Magnetic moments of Ag3NiF6 (Fm-3m)

The starting structure is that of Tl3GaF6 (Fm-3m), with Ga replaced by Ni, and Tl replaced by Ag.

VASP relaxed the atoms and the lattice in PBE+U, with PBE PAW potentials (F, Ni_pv, Ag), a 520 eV cutoff, Gaussian smearing of 0.05 eV, U = 6.2 eV on Ni d and 5×5×5 k-points along the computed cell's own vectors. r2SCAN was run once at that geometry, with no U, from the same starting spins. The spins are collinear and spin–orbit coupling is left out, so no moment has an orbital part. An atom's moment is the part within a sphere round it, so the atoms' moments needn't add up to the cell's. In a test, such moments on V to Ni lay typically 0.2 to 0.4 μB from measured ordered moments. In a test, a search of spin orders like the one below ended with antiparallel spins for three in four known antiferromagnets, and with parallel ones for seven in eight ferromagnets.

Computing times, on virtual CPUs of a shared server
Method | k-points | Work | Runs | Total CPU time
PBE+U (VASP) | 5×5×5 | 1 cell of 10 atoms, relaxed | 14 | 5.9 h
r2SCAN (VASP) | 5×5×5 | 1 cell of 10 atoms, fixed geometry | 1 | 13 min
A total includes any relaxation, mostly from another method's geometry, and further runs for band edges, spin states, other properties or references, whose cells and meshes can differ.

A machine-learned potential finds that the relaxed structure, once disturbed, distorts and gains about 90 meV per atom or more. In a metal, r2SCAN tends to overstate moments. The PBE+U formation energy is against the pure elements, each relaxed by the same method but with no U on Ni. It includes the fitted corrections of Wang et al. (2021) that the Materials Project uses: −0.462 eV for each F and −2.541 eV for each Ni. In a test on known compounds, such values lay typically 0.05 eV per atom from measured enthalpies, and over 0.18 in one case of ten. It doesn't show whether the crystal is stable against other compounds.

The crystal is cubic (Fm-3m). Its 10-atom cell in extended XYZ format, in Å:
10
Lattice="0 4.1696 4.1696 4.1696 0 4.1696 4.1696 4.1696 0" pbc="T T T"
F 1.968 4.17 4.17
F 6.371 4.17 4.17
F 4.17 1.968 4.17
F 4.17 6.371 4.17
F 4.17 4.17 1.968
F 4.17 4.17 6.371
Ni 0 0 0
Ag 2.085 2.085 2.085
Ag 6.254 6.254 6.254
Ag 4.17 4.17 4.17

Spin moments in μB, in the same order of atoms:
PBE+U: −0.04 −0.04 −0.04 −0.04 −0.04 −0.04 1.73 0.00 0.00 −0.48
r2SCAN: −0.02 −0.02 −0.02 −0.02 −0.02 −0.02 1.49 0.00 0.00 −0.41

Net spin moment of the 10-atom cell: PBE+U gives 1.00 μB, r2SCAN gives 1.00 μB
Formation energy: PBE+U gives −1.528 eV/atom
Volume: PBE+U gives 14.50 Å³ per atom

In PBE+U the state given has antiparallel spins that don't cancel, and no gap or one of under 0.1 eV. Its spins started with sizes of 1 μB on Ni. The crystal was first relaxed from a start with parallel spins, and two other patterns of signs were then tried at that geometry. The first state is the one given. The nearest other had antiparallel spins that cancel, and lay 107 meV per atom of Ni above it. An order that wasn't tried may lie lower. The relaxation kept the symmetry of the atoms and their starting spins. Any distortions of under 0.02 Å were then averaged out.